Relaxed structures: Ru3Pt2Ag

Films of Ru3Pt2Ag with (010) faces were cut to different thicknesses. Each has the bulk's composition, and bare surfaces. Indices refer to the conventional cell of the ordered crystal (Cm). The in-plane lattice was held at the bulk's, and all atoms relaxed.

The (010) surface of Ru3Pt2Ag (Cm), 4.1 Å film, relaxed in r2SCAN:
18
Lattice="13.5343 -0.0064 0 -0.0111 4.7795 0 0 0 15.7091" pbc="T T F"
Ag 11.185 3.936 6.407
Pt 6.836 2.484 6.471
Pt 4.461 4.063 6.545
Ru 2.201 0.762 6.694
Ru 8.926 0.91 6.652
Ru 0.172 2.203 6.665
Ru 6.899 0.09 7.855
Pt 11.307 1.559 7.855
Ag 4.579 1.674 7.855
Ru 2.194 3.143 7.855
Ru 8.877 3.157 7.855
Pt -0.01 4.63 7.855
Ru 2.201 0.762 9.015
Ru 0.172 2.203 9.044
Ru 8.926 0.91 9.058
Pt 6.836 2.484 9.238
Pt 4.461 4.063 9.164
Ag 11.185 3.936 9.302

The (010) surface of Ru3Pt2Ag (Cm), 4.1 Å film, relaxed in PBEsol:
18
Lattice="13.4406 -0.0036 0 -0.0101 4.7436 0 0 0 15.7091" pbc="T T F"
Ag 11.119 3.906 6.425
Pt 6.785 2.462 6.492
Pt 4.432 4.027 6.548
Ru 2.194 0.758 6.695
Ru 8.87 0.891 6.658
Ru 0.159 2.203 6.664
Ru 6.823 0.079 7.855
Pt 11.222 1.548 7.855
Ag 4.541 1.656 7.855
Ru 2.188 3.123 7.855
Ru 8.83 3.159 7.855
Pt -0.008 4.607 7.855
Ru 2.194 0.758 9.014
Ru 0.159 2.203 9.045
Ru 8.87 0.891 9.051
Pt 6.785 2.462 9.218
Pt 4.432 4.027 9.162
Ag 11.119 3.906 9.284

The (010) surface of Ru3Pt2Ag (Cm), 5.4 Å film, relaxed in r2SCAN:
24
Lattice="13.5343 -0.0064 0 -0.0111 4.7795 0 0 0 17.0637" pbc="T T F"
Ag 11.153 3.989 6.294
Pt 4.579 4.011 6.381
Pt 6.805 2.25 6.56
Ru 2.191 0.976 6.771
Ru 0.217 2.385 6.93
Ru 8.833 0.716 7.054
Ru 2.399 3.429 7.544
Pt 11.275 1.62 7.622
Pt -0.009 4.76 7.646
Ru 6.714 4.569 7.675
Ru 8.909 3.11 7.8
Ag 4.528 1.611 7.89
Ag 11.289 3.998 9.174
Ru 2.148 0.724 9.264
Ru 13.487 2.176 9.388
Pt 6.764 2.367 9.418
Pt 4.502 4.013 9.441
Ru 9.172 1.036 9.519
Ru 2.06 3.109 10.01
Ru 6.979 4.772 10.134
Ru 8.953 3.362 10.293
Pt 0.032 4.643 10.504
Pt 11.352 1.618 10.683
Ag 4.391 1.602 10.77

The (010) surface of Ru3Pt2Ag (Cm), 5.4 Å film, relaxed in PBEsol:
24
Lattice="13.4406 -0.0036 0 -0.0101 4.7436 0 0 0 17.0637" pbc="T T F"
Pt 4.533 3.967 6.427
Ag 11.096 3.952 6.355
Pt 6.765 2.265 6.545
Ru 2.17 0.944 6.746
Ru 0.194 2.355 6.92
Ru 8.79 0.737 7.002
Ru 2.358 3.381 7.567
Pt 11.192 1.602 7.679
Ru 6.683 4.57 7.67
Pt 0.002 4.715 7.697
Ru 8.859 3.104 7.807
Ag 4.49 1.595 7.852
Ag 11.205 3.965 9.212
Ru 2.144 0.734 9.256
Ru 13.408 2.196 9.394
Pt 6.727 2.341 9.367
Pt 4.466 3.976 9.385
Ru 9.083 1.008 9.496
Ru 2.065 3.111 10.061
Ru 6.909 4.725 10.143
Ru 8.885 3.314 10.318
Pt 0.04 4.638 10.519
Pt 11.258 1.594 10.637
Ag 4.381 1.582 10.709

The (010) surface of Ru3Pt2Ag (Cm), 6.8 Å film, relaxed in r2SCAN:
30
Lattice="13.5343 -0.0064 0 -0.0111 4.7795 0 0 0 18.4183" pbc="T T F"
Ag 11.196 3.969 6.275
Pt 6.824 2.426 6.511
Pt 4.463 4.028 6.579
Ru 2.212 0.773 6.747
Ru 8.951 0.907 6.718
Ru 0.139 2.24 6.699
Pt 11.301 1.605 7.682
Pt 13.52 4.668 7.725
Ru 6.909 0.001 7.835
Ag 4.545 1.636 7.78
Ru 2.139 3.163 7.818
Ru 8.946 3.212 7.782
Ru 2.139 0.794 9.209
Ru 8.947 0.824 9.209
Ru 0.094 2.267 9.209
Pt 6.873 2.452 9.209
Pt 4.499 4.027 9.209
Ag 11.239 3.983 9.209
Ru 6.909 0.001 10.584
Ag 4.545 1.636 10.638
Ru 2.139 3.163 10.6
Ru 8.946 3.212 10.636
Pt 11.301 1.605 10.737
Pt 13.52 4.668 10.693
Ru 2.212 0.773 11.672
Ru 8.951 0.907 11.7
Ru 0.139 2.24 11.719
Pt 4.463 4.028 11.839
Pt 6.824 2.426 11.907
Ag 11.196 3.969 12.143

The (010) surface of Ru3Pt2Ag (Cm), 6.8 Å film, relaxed in PBEsol:
30
Lattice="13.4406 -0.0036 0 -0.0101 4.7436 0 0 0 18.4183" pbc="T T F"
Ag 11.131 3.939 6.319
Pt 6.77 2.416 6.538
Pt 4.435 3.993 6.583
Ru 2.203 0.767 6.737
Ru 8.889 0.891 6.723
Ru 0.133 2.234 6.7
Pt 11.215 1.591 7.707
Ru 6.838 0.005 7.845
Ag 4.504 1.618 7.789
Ru 2.138 3.142 7.827
Ru 8.894 3.198 7.802
Pt -0.006 4.646 7.751
Ru 2.14 0.781 9.209
Ru 8.89 0.814 9.209
Ru 0.089 2.259 9.209
Pt 6.814 2.428 9.209
Pt 4.468 3.99 9.209
Ag 11.166 3.954 9.209
Ru 6.838 0.005 10.573
Ag 4.504 1.618 10.63
Ru 2.138 3.142 10.591
Ru 8.894 3.198 10.617
Pt 11.215 1.591 10.711
Pt -0.006 4.646 10.667
Ru 2.203 0.767 11.681
Ru 8.889 0.891 11.695
Ru 0.133 2.234 11.718
Pt 4.435 3.993 11.835
Pt 6.77 2.416 11.88
Ag 11.131 3.939 12.099

The (010) surface of Ru3Pt2Ag (Cm), 8.1 Å film, relaxed in r2SCAN:
36
Lattice="13.5343 -0.0064 0 -0.0111 4.7795 0 0 0 19.7728" pbc="T T F"
Ag 11.187 3.962 6.26
Pt 6.835 2.392 6.507
Pt 4.46 4.034 6.572
Ru 8.936 0.862 6.724
Ru 0.155 2.261 6.697
Ru 2.221 0.804 6.783
Pt 11.284 1.611 7.733
Pt 13.517 4.674 7.677
Ag 4.559 1.642 7.786
Ru 2.17 3.202 7.846
Ru 8.927 3.186 7.759
Ru 6.865 4.734 7.857
Ag 11.237 3.999 9.135
Ru 2.177 0.828 9.225
Ru 8.922 0.811 9.217
Ru 0.128 2.327 9.205
Pt 6.843 2.391 9.249
Pt 4.509 4.022 9.239
Pt 0.081 0.005 10.524
Pt 11.281 1.629 10.533
Ru 8.939 3.214 10.548
Ag 4.476 1.612 10.638
Ru 2.15 3.204 10.556
Ru 6.889 4.713 10.567
Ru 8.942 0.809 11.927
Ru 0.103 2.347 11.916
Ru 2.166 0.8 12.014
Pt 4.511 4.004 12.039
Ag 11.32 4.028 11.987
Pt 6.755 2.287 12.096
Ru 8.982 3.191 12.99
Ru 2.164 3.255 13.049
Ru 6.917 4.647 13.076
Pt 11.232 1.641 13.201
Pt 0.073 0.005 13.266
Ag 4.425 1.576 13.513

The (010) surface of Ru3Pt2Ag (Cm), 8.1 Å film, relaxed in PBEsol:
36
Lattice="13.4406 -0.0036 0 -0.0101 4.7436 0 0 0 19.7728" pbc="T T F"
Ag 11.136 3.937 6.313
Pt 6.785 2.383 6.537
Pt 4.435 3.994 6.583
Ru 8.88 0.846 6.729
Ru 0.15 2.259 6.695
Ru 2.209 0.799 6.766
Pt 11.203 1.599 7.743
Pt 0 4.663 7.742
Ag 4.515 1.62 7.792
Ru 8.881 3.167 7.795
Ru 2.165 3.177 7.86
Ru 6.804 4.707 7.86
Ru 2.162 0.813 9.22
Ru 8.864 0.808 9.219
Ru 0.11 2.311 9.202
Pt 6.779 2.371 9.239
Pt 4.47 3.988 9.243
Ag 11.156 3.968 9.152
Pt 0.064 0.001 10.534
Pt 11.195 1.615 10.53
Ag 4.441 1.598 10.621
Ru 2.138 3.182 10.554
Ru 8.877 3.183 10.552
Ru 6.825 4.681 10.571
Ru 8.89 0.803 11.913
Ru 0.089 2.337 11.913
Ru 2.166 0.797 11.978
Pt 6.726 2.289 12.03
Pt 4.477 3.972 12.03
Ag 11.23 3.99 11.981
Ru 2.155 3.219 13.043
Ru 8.924 3.169 13.007
Ru 6.865 4.629 13.078
Pt 0.07 0.013 13.236
Pt 11.16 1.62 13.19
Ag 4.421 1.567 13.46
